Relaxed structures: CrTe

In CrTe, every Cr atom was replaced by Fe or Co. Each began in the structure of CrTe, and the atoms and the lattice relaxed within its symmetry.

CrTe (P63/mmc), spin-polarized, relaxed in optB86b-vdW (VASP):
{"group": "P6_3/mmc", "cell": {"a": 4.076, "c": 6.135}, "sites": [["Cr", "2a", 0, 0, 0], ["Te", "2c", "1/3", "2/3", 0.25]]}

CrTe (P63/mmc), spin-polarized, relaxed in MS-PBEl (VASP):
{"group": "P6_3/mmc", "cell": {"a": 4.141, "c": 6.331}, "sites": [["Cr", "2a", 0, 0, 0], ["Te", "2c", "1/3", "2/3", 0.25]]}

CrTe (P63/mmc), spin-polarized, relaxed in LDA (CP2K):
{"group": "P6_3/mmc", "cell": {"a": 4.012, "c": 5.978}, "sites": [["Cr", "2a", 0, 0, 0], ["Te", "2c", "1/3", "2/3", 0.25]]}

CoTe (P63/mmc), relaxed in optB86b-vdW (VASP):
{"group": "P6_3/mmc", "cell": {"a": 3.888, "c": 5.271}, "sites": [["Co", "2a", 0, 0, 0], ["Te", "2c", "1/3", "2/3", 0.25]]}

CoTe (P63/mmc), relaxed in MS-PBEl (VASP):
{"group": "P6_3/mmc", "cell": {"a": 3.848, "c": 5.259}, "sites": [["Co", "2a", 0, 0, 0], ["Te", "2c", "1/3", "2/3", 0.25]]}

CoTe (P63/mmc), relaxed in HSE06 (our DFT code):
{"group": "P6_3/mmc", "cell": {"a": 3.793, "c": 5.483}, "sites": [["Co", "2a", 0, 0, 0], ["Te", "2c", "1/3", "2/3", 0.25]]}

CoTe (P63/mmc), relaxed in LDA (CP2K):
{"group": "P6_3/mmc", "cell": {"a": 3.854, "c": 5.219}, "sites": [["Co", "2a", 0, 0, 0], ["Te", "2c", "1/3", "2/3", 0.25]]}

CoTe (P63/mmc), held on the lattice of CrTe, spin-polarized, relaxed in PBEsol (our DFT code):
{"group": "P6_3/mmc", "cell": {"a": 4.036, "c": 5.919}, "sites": [["Co", "2a", 0, 0, 0], ["Te", "2c", "1/3", "2/3", 0.25]]}

CoTe (P63/mmc), held on the lattice of CrTe, spin-polarized, relaxed in optB86b-vdW (VASP):
{"group": "P6_3/mmc", "cell": {"a": 4.076, "c": 6.134}, "sites": [["Co", "2a", 0, 0, 0], ["Te", "2c", "1/3", "2/3", 0.25]]}

CoTe (P63/mmc), held on the lattice of CrTe, spin-polarized, relaxed in MS-PBEl (VASP) (doubtful):
{"group": "P6_3/mmc", "cell": {"a": 4.14, "c": 6.329}, "sites": [["Co", "2a", 0, 0, 0], ["Te", "2c", "1/3", "2/3", 0.25]]}

CoTe (P63/mmc), held on the lattice of CrTe, spin-polarized, relaxed in HSE06 (our DFT code) (doubtful):
{"group": "P6_3/mmc", "cell": {"a": 4.123, "c": 6.444}, "sites": [["Co", "2a", 0, 0, 0], ["Te", "2c", "1/3", "2/3", 0.25]]}

CoTe (P63/mmc), held on the lattice of CrTe, spin-polarized, relaxed in LDA (CP2K):
{"group": "P6_3/mmc", "cell": {"a": 4.012, "c": 5.977}, "sites": [["Co", "2a", 0, 0, 0], ["Te", "2c", "1/3", "2/3", 0.25]]}
